Zr2Pt2Si3Ge (Pm)

Zr2Pt2Si3Ge was derived from ZrPtSi2 (Pmn21; itself made from PtSi by substitution) by replacing 25% of the Si by Ge in an ordered pattern.

We optimised the atoms and lattice with plane-wave PBE in Quantum ESPRESSO, keeping the symmetry. For comparison we relaxed it with the machine-learned potential MACE-MPA-0.

Computing times, on virtual CPUs of a shared server
Method | k-points | One run
PBE (Quantum ESPRESSO) | 9×7×7 | 2.7 min on 8 CPUs
r2SCAN (VASP) | 9×7×7 | not given
MACE-MPA-0 | n/a | under 1 s on 1 CPU
One run is the wall time to compute the 8-atom cell from scratch, at fixed geometry with those k-points, plus any analysis of its bands, orbitals and charges, which differs between methods.

The density of states is a broadened average over interpolated bands, and can be 20% or more from the value at the Fermi level itself.

Monoclinic, Pm (No. 6), with a = 5.481 Å, b = 4.060 Å, c = 5.986 Å, β = 92.5°
Ge 1b (0.842, 1/2, 0.814)
Si 1a (0.127, 0, 0.617), 1b (0.635, 1/2, 0.366), 1a (0.359, 0, 0.208)
Zr 1b (0.347, 1/2, 0.889), 1a (0.854, 0, 0.124)
Pt 1a (0.658, 0, 0.607), 1b (0.178, 1/2, 0.376)

Property | Method and value
Formation energy (eV/atom) | PBE gives −0.656, MACE-MPA-0 gives −0.644
Volume per atom (Å³) | PBE gives 16.63, MACE-MPA-0 gives 16.59
Bulk modulus (GPa) | MACE-MPA-0 gives 105
Density of states within 0.4 eV of E_F (states/eV per atom) | PBE gives 0.34

It has no band gap in PBE.

At 0 K, MACE-MPA-0 finds no imaginary vibration in a supercell of 64 atoms. Its PBE energy of mixing from ZrPtSi2 and ZrPtGe2 in the Pmn21 structure is +19 meV/atom.